Relaxed structures: Mg4AlNbO8

In Mg4AlNbO8, every Al atom was replaced by Sc, Y or In. Each began in the structure of Mg4AlNbO8, and the atoms and the lattice relaxed within its symmetry.

Mg4ScNbO8 (I-4), held on the lattice of Mg4AlNbO8, relaxed in PBE (VASP):
{"group": "I-4", "cell": {"a": 7.21, "c": 6.942}, "sites": [["Mg", "8g", 0.1276, 0.7587, 0.8813], ["Nb", "2b", 0, 0, 0.5], ["O", "8g", 0.0146, 0.2631, 0.1116], ["O", "8g", 0.0199, 0.2226, 0.6363], ["Sc", "2c", 0, 0.5, 0.25]]}
